Relaxed structures: TiRhAs

In TiRhAs, one Ti atom in 8 was replaced by Sc, Mn or Hf. All runs used one cell of 24 atoms, in which the atoms and the lattice relaxed.

TiRhAs (Pnma), relaxed in r2SCAN:
{"group": "Pnma", "cell": {"a": 6.362, "b": 3.812, "c": 7.392}, "sites": [["As", "4c", 0.2486, 0.25, 0.8783], ["Rh", "4c", 0.1428, 0.25, 0.5643], ["Ti", "4c", 0.0318, 0.25, 0.1822]]}

TiRhAs (Pnma), relaxed in PBEsol:
{"group": "Pnma", "cell": {"a": 6.294, "b": 3.801, "c": 7.353}, "sites": [["As", "4c", 0.2486, 0.25, 0.878], ["Rh", "4c", 0.1431, 0.25, 0.5631], ["Ti", "4c", 0.0317, 0.25, 0.1825]]}

Sc substituting for Ti in TiRhAs (Pnma), 1 in 8, relaxed in r2SCAN:
24
Lattice="-6.3808 3.8281 -0.009 6.3808 3.8281 0.009 -0.0106 -3.8281 -7.4209" pbc="T T T"
Rh -2.296 0.957 -6.967
Rh 4.111 0.957 -6.92
As -4.799 0.957 -6.488
As 1.587 0.957 -6.548
Ti -0.206 -0.963 -6.065
Ti -0.206 2.877 -6.065
Ti -3.408 2.885 -5.081
Ti 2.973 2.857 -5.072
As -1.59 0.957 -4.662
As 4.782 0.957 -4.599
Rh 0.898 0.957 -4.223
Rh 0.932 4.785 -4.15
Rh -0.929 -0.965 -3.241
Rh -0.929 2.879 -3.241
As 1.566 2.833 -2.809
As -4.815 2.91 -2.818
Ti 3.38 0.957 -2.361
Sc -2.981 0.957 -2.34
Ti 0.188 4.785 -1.354
Ti 0.227 0.957 -1.326
As -1.571 2.88 -0.888
As 4.81 2.862 -0.879
Rh 2.264 2.842 -0.472
Rh -4.116 2.9 -0.481

Sc substituting for Ti in TiRhAs (Pnma), 1 in 8, relaxed in PBEsol:
24
Lattice="-6.3156 3.8178 -0.0084 6.3156 3.8178 0.0084 -0.0099 -3.8178 -7.3755" pbc="T T T"
Rh -2.268 0.954 -6.934
Rh 4.07 0.954 -6.889
As 1.572 0.954 -6.502
As -4.748 0.954 -6.448
Ti -0.203 -0.96 -6.028
Ti -0.203 2.869 -6.028
Ti -3.369 2.875 -5.048
Ti 2.946 2.852 -5.04
As -1.574 0.954 -4.635
As 4.734 0.954 -4.575
Rh 0.891 0.954 -4.183
Rh 0.919 4.772 -4.117
Rh -0.92 -0.96 -3.232
Rh -0.92 2.869 -3.232
As 1.552 2.827 -2.788
As -4.764 2.9 -2.797
Sc -2.954 0.954 -2.327
Ti 3.345 0.954 -2.345
Ti 0.22 0.954 -1.322
Ti 0.184 4.772 -1.346
As -1.557 2.871 -0.887
As 4.759 2.856 -0.878
Rh 2.242 2.837 -0.459
Rh -4.073 2.89 -0.467

Mn substituting for Ti in TiRhAs (Pnma), 1 in 8, spin-polarized, relaxed in r2SCAN:
24
Lattice="-6.3389 3.8303 -0.0089 6.3389 3.8303 0.0089 -0.0105 -3.8303 -7.3992" pbc="T T T"
Rh -2.273 0.958 -6.921
Rh 4.103 0.958 -6.905
As -4.772 0.958 -6.494
As 1.589 0.958 -6.509
Ti -0.211 -0.957 -6.057
Ti -0.211 2.872 -6.057
Ti -3.388 2.882 -5.039
Ti 2.951 2.863 -5.03
As -1.58 0.958 -4.61
As 4.747 0.958 -4.593
Rh 0.878 0.958 -4.204
Rh 0.945 4.788 -4.138
Rh -0.929 -0.97 -3.233
Rh -0.929 2.885 -3.233
As 1.576 2.849 -2.793
As -4.763 2.897 -2.802
Mn -2.955 0.958 -2.386
Ti 3.354 0.958 -2.354
Ti 0.197 0.958 -1.35
Ti 0.204 4.788 -1.341
As -1.583 2.882 -0.898
As 4.756 2.864 -0.889
Rh -4.087 2.895 -0.482
Rh 2.251 2.85 -0.473

Mn substituting for Ti in TiRhAs (Pnma), 1 in 8, spin-polarized, relaxed in PBEsol:
24
Lattice="-6.264 3.8157 -0.0061 6.264 3.8157 0.0061 -0.0072 -3.8157 -7.3457" pbc="T T T"
Rh -2.239 0.954 -6.872
Rh 4.049 0.954 -6.872
As -4.716 0.954 -6.459
As 1.569 0.954 -6.447
Ti -0.207 -0.946 -6.009
Ti -0.207 2.854 -6.009
Ti -3.339 2.867 -5
Ti 2.925 2.857 -4.994
As -1.571 0.954 -4.557
As 4.689 0.954 -4.568
Rh 0.876 0.954 -4.144
Rh 0.916 4.77 -4.117
Rh -0.914 -0.963 -3.213
Rh -0.914 2.871 -3.213
As -4.685 2.865 -2.778
As 1.579 2.858 -2.772
Mn -2.924 0.954 -2.385
Ti 3.32 0.954 -2.331
Ti 0.183 0.954 -1.357
Ti 0.207 4.77 -1.333
As -1.569 2.867 -0.897
As 4.695 2.857 -0.891
Rh -4.037 2.873 -0.467
Rh 2.227 2.851 -0.461

Hf substituting for Ti in TiRhAs (Pnma), 1 in 8, relaxed in r2SCAN:
24
Lattice="-6.3909 3.8237 -0.0052 6.3909 3.8237 0.0052 -0.0062 -3.8237 -7.4169" pbc="T T T"
Rh -2.306 0.956 -6.964
Rh 4.102 0.956 -6.929
As -4.804 0.956 -6.493
As 1.581 0.956 -6.529
Ti -0.197 -0.972 -6.057
Ti -0.197 2.884 -6.057
Ti -3.404 2.877 -5.072
Ti 2.987 2.859 -5.067
As -1.589 0.956 -4.672
As 4.782 0.956 -4.599
Rh 0.896 0.956 -4.211
Rh 0.917 4.78 -4.163
Rh -0.922 -0.953 -3.229
Rh -0.922 2.865 -3.229
As 1.573 2.83 -2.81
As -4.818 2.906 -2.815
Hf -2.988 0.956 -2.354
Ti 3.387 0.956 -2.359
Ti 0.198 4.78 -1.353
Ti 0.216 0.956 -1.324
As -1.563 2.881 -0.88
As 4.828 2.855 -0.875
Rh -4.111 2.878 -0.483
Rh 2.28 2.858 -0.477

Hf substituting for Ti in TiRhAs (Pnma), 1 in 8, relaxed in PBEsol:
24
Lattice="-6.3258 3.8134 -0.0061 6.3258 3.8134 0.0061 -0.0072 -3.8134 -7.376" pbc="T T T"
Rh -2.277 0.953 -6.934
Rh 4.064 0.953 -6.898
As -4.754 0.953 -6.456
As 1.566 0.953 -6.49
Ti -0.196 -0.968 -6.024
Ti -0.196 2.875 -6.024
Ti -3.37 2.867 -5.044
Ti 2.956 2.853 -5.038
As -1.57 0.953 -4.649
As 4.734 0.953 -4.576
Rh 0.891 0.953 -4.177
Rh 0.908 4.767 -4.131
Rh -0.916 -0.951 -3.223
Rh -0.916 2.858 -3.223
As 1.554 2.822 -2.79
As -4.772 2.898 -2.796
Hf -2.961 0.953 -2.342
Ti 3.353 0.953 -2.344
Ti 0.212 0.953 -1.32
Ti 0.193 4.767 -1.346
As 4.777 2.848 -0.874
As -1.549 2.872 -0.88
Rh 2.255 2.85 -0.463
Rh -4.07 2.87 -0.469
